Relaxed structures: TaN

One point defect at a time was put into strained TaN: N vacancy; B interstitial. The perfect cell has 36 atoms. Its lattice was held, and the atoms relaxed.

A neutral N vacancy in TaN (P-6m2), under -2.4% of biaxial strain in the (0001) plane, 36-atom cell, relaxed in PBEsol:
{"group": "R3m", "cell": {"a": 8.561, "c": 17.394}, "sites": [["N", "3a", 0, 0, 0.1114], ["N", "3a", 0, 0, 0.2778], ["N", "3a", 0, 0, 0.4443], ["N", "3a", 0, 0, 0.6101], ["N", "3a", 0, 0, 0.9454], ["N", "18c", 0, 0.3332, 0.2778], ["N", "18c", 0.0014, 0.3346, 0.4445], ["Ta", "9b", 0.2217, 0.1108, 0.8616], ["Ta", "9b", 0.2218, 0.1109, 0.6937], ["Ta", "9b", 0.2218, 0.4437, 0.8612], ["Ta", "9b", 0.2219, 0.4439, 0.6946], ["Ta", "9b", 0.2221, 0.4442, 0.028], ["Ta", "9b", 0.2221, 0.4442, 0.1941]]}

A neutral B interstitial in TaN (P-6m2), under -2.4% of biaxial strain in the (0001) plane, 36-atom cell, relaxed in PBEsol:
{"group": "R3m", "cell": {"a": 8.561, "c": 17.394}, "sites": [["B", "3a", 0, 0, 0.0546], ["N", "9b", 0.2165, 0.1082, 0.0544], ["N", "9b", 0.2198, 0.1099, 0.5552], ["N", "9b", 0.2205, 0.1102, 0.2213], ["N", "9b", 0.2217, 0.1108, 0.721], ["N", "9b", 0.2219, 0.1109, 0.8867], ["N", "9b", 0.2219, 0.4438, 0.0545], ["Ta", "9b", 0.1047, 0.5524, 0.8076], ["Ta", "9b", 0.1052, 0.5526, 0.6348], ["Ta", "9b", 0.1108, 0.5554, 0.1377], ["Ta", "9b", 0.111, 0.2221, 0.8042], ["Ta", "9b", 0.111, 0.5555, 0.304], ["Ta", "9b", 0.1111, 0.2222, 0.3051]]}
